Relaxed structures: SnPbS2

In SnPbS2, every Pb atom was replaced by Mg, Zn or Cd. Each began in the structure of SnPbS2, and the atoms and the lattice relaxed within its symmetry.

MgSnS2 (Pmmm), relaxed in PBEsol (VASP):
{"group": "Pmmm", "cell": {"a": 3.811, "b": 5.569, "c": 11.776}, "sites": [["Mg", "1c", 0, 0, 0.5], ["Mg", "2t", 0.5, 0.5, 0.3474], ["S", "1b", 0.5, 0, 0], ["S", "1g", 0, 0.5, 0.5], ["S", "2r", 0, 0.5, 0.1915], ["S", "2s", 0.5, 0, 0.3539], ["Sn", "1f", 0.5, 0.5, 0], ["Sn", "2q", 0, 0, 0.1783]]}

ZnSnS2 (Pmmm), unstable to distortion according to a learned potential, relaxed in PBEsol (VASP):
{"group": "Pmmm", "cell": {"a": 3.702, "b": 5.539, "c": 11.532}, "sites": [["S", "1b", 0.5, 0, 0], ["S", "1g", 0, 0.5, 0.5], ["S", "2r", 0, 0.5, 0.1972], ["S", "2s", 0.5, 0, 0.3594], ["Sn", "1f", 0.5, 0.5, 0], ["Sn", "2q", 0, 0, 0.184], ["Zn", "1c", 0, 0, 0.5], ["Zn", "2t", 0.5, 0.5, 0.3516]]}

CdSnS2 (Pmmm), unstable to distortion according to a learned potential, relaxed in PBEsol (VASP):
{"group": "Pmmm", "cell": {"a": 3.924, "b": 5.642, "c": 11.784}, "sites": [["Cd", "1c", 0, 0, 0.5], ["Cd", "2t", 0.5, 0.5, 0.3417], ["S", "1b", 0.5, 0, 0], ["S", "1g", 0, 0.5, 0.5], ["S", "2r", 0, 0.5, 0.1799], ["S", "2s", 0.5, 0, 0.346], ["Sn", "1f", 0.5, 0.5, 0], ["Sn", "2q", 0, 0, 0.1749]]}

CdSnS2 (Pmmm), held on the lattice of SnPbS2, relaxed in r2SCAN (VASP):
{"group": "Pmmm", "cell": {"a": 4.166, "b": 5.897, "c": 12.522}, "sites": [["Cd", "1c", 0, 0, 0.5], ["Cd", "2t", 0.5, 0.5, 0.3433], ["S", "1b", 0.5, 0, 0], ["S", "1g", 0, 0.5, 0.5], ["S", "2r", 0, 0.5, 0.1828], ["S", "2s", 0.5, 0, 0.3475], ["Sn", "1f", 0.5, 0.5, 0], ["Sn", "2q", 0, 0, 0.1767]]}

CdSnS2 (Pmmm), held on the lattice of SnPbS2, relaxed in PBEsol (VASP):
{"group": "Pmmm", "cell": {"a": 4.114, "b": 5.824, "c": 12.374}, "sites": [["Cd", "1c", 0, 0, 0.5], ["Cd", "2t", 0.5, 0.5, 0.3431], ["S", "1b", 0.5, 0, 0], ["S", "1g", 0, 0.5, 0.5], ["S", "2r", 0, 0.5, 0.1815], ["S", "2s", 0.5, 0, 0.3473], ["Sn", "1f", 0.5, 0.5, 0], ["Sn", "2q", 0, 0, 0.1762]]}
